Relaxed structures: Al4P2AsSb

In Al4P2AsSb, one P atom in 8 was replaced by C, Ge or Se. All runs used one cell of 32 atoms, in which the atoms and the lattice relaxed.

C substituting for P in Al4P2AsSb (P-42m), 1 in 8, relaxed in PBE (VASP):
{"group": "I222", "cell": {"a": 11.298, "b": 11.348, "c": 11.404}, "sites": [["Al", "8k", 0.1074, 0.3978, 0.5984], ["Al", "8k", 0.1316, 0.1211, 0.3819], ["Al", "8k", 0.1325, 0.1209, 0.8838], ["Al", "8k", 0.1326, 0.3761, 0.1151], ["As", "8k", 0.2434, 0.4975, 0.7458], ["C", "2b", 0, 0.5, 0.5], ["P", "2a", 0, 0, 0], ["P", "2c", 0, 0, 0.5], ["P", "2d", 0, 0.5, 0], ["P", "8k", 0.243, 0.2555, 0.5019], ["Sb", "8k", 0.0036, 0.2533, 0.7474]]}

Ge substituting for P in Al4P2AsSb (P-42m), 1 in 8, relaxed in PBE (VASP):
{"group": "I222", "cell": {"a": 11.498, "b": 11.519, "c": 11.54}, "sites": [["Al", "8k", 0.1187, 0.1166, 0.3718], ["Al", "8k", 0.1208, 0.3844, 0.1288], ["Al", "8k", 0.1209, 0.1142, 0.8713], ["Al", "8k", 0.1229, 0.3842, 0.6354], ["As", "8k", 0.0004, 0.2489, 0.7524], ["Ge", "2b", 0, 0.5, 0.5], ["P", "2a", 0, 0, 0], ["P", "2c", 0, 0, 0.5], ["P", "2d", 0, 0.5, 0], ["P", "8k", 0.2473, 0.0001, 0.2534], ["Sb", "8k", 0.2494, 0.251, 0.5003]]}

Se substituting for P in Al4P2AsSb (P-42m), 1 in 8, relaxed in PBE (VASP):
{"group": "I222", "cell": {"a": 11.487, "b": 11.493, "c": 11.547}, "sites": [["Al", "8k", 0.118, 0.1142, 0.3704], ["Al", "8k", 0.1188, 0.1132, 0.8699], ["Al", "8k", 0.1197, 0.3855, 0.1291], ["Al", "8k", 0.1268, 0.3787, 0.6407], ["As", "8k", 0.0015, 0.2488, 0.2478], ["P", "2a", 0, 0, 0], ["P", "2c", 0, 0, 0.5], ["P", "2d", 0, 0.5, 0], ["P", "8k", 0.2482, 0.0013, 0.7476], ["Sb", "8k", 0.2499, 0.2505, 0.4986], ["Se", "2b", 0, 0.5, 0.5]]}
